Relaxed structures: TiIrO4

A uniaxial stress strained TiIrO4 along [110]. Positive strain is tensile. The atoms and the rest of the lattice relaxed, so that the only stress is the imposed one.

TiIrO4 (I-4m2), -1% uniaxial strain along [110], relaxed in PBE (Quantum ESPRESSO):
{"group": "F222", "cell": {"a": 5.407, "b": 5.496, "c": 9.871}, "sites": [["Ir", "4d", 0.25, 0.25, 0.75], ["O", "8g", 0, 0, 0.2047], ["O", "8h", 0.25, 0.25, 0.5424], ["Ti", "4a", 0, 0, 0]]}

TiIrO4 (I-4m2), +1% uniaxial strain along [110], relaxed in PBE (Quantum ESPRESSO):
{"group": "F222", "cell": {"a": 5.427, "b": 5.516, "c": 9.828}, "sites": [["Ir", "4c", 0.25, 0.25, 0.25], ["O", "8g", 0, 0, 0.2051], ["O", "8h", 0.25, 0.25, 0.0415], ["Ti", "4a", 0, 0, 0]]}

TiIrO4 (I-4m2), +2% uniaxial strain along [110], relaxed in PBE (Quantum ESPRESSO):
{"group": "F222", "cell": {"a": 5.393, "b": 5.571, "c": 9.809}, "sites": [["Ir", "4c", 0.25, 0.25, 0.25], ["O", "8g", 0, 0, 0.2053], ["O", "8h", 0.25, 0.25, 0.0412], ["Ti", "4a", 0, 0, 0]]}

TiIrO4 (I-4m2), +2% uniaxial strain along [110], other dimensions held, relaxed in PBE (Quantum ESPRESSO):
{"group": "F222", "cell": {"a": 5.462, "b": 5.571, "c": 9.849}, "sites": [["Ir", "4c", 0.25, 0.25, 0.25], ["O", "8g", 0, 0, 0.2048], ["O", "8h", 0.25, 0.25, 0.0417], ["Ti", "4a", 0, 0, 0]]}
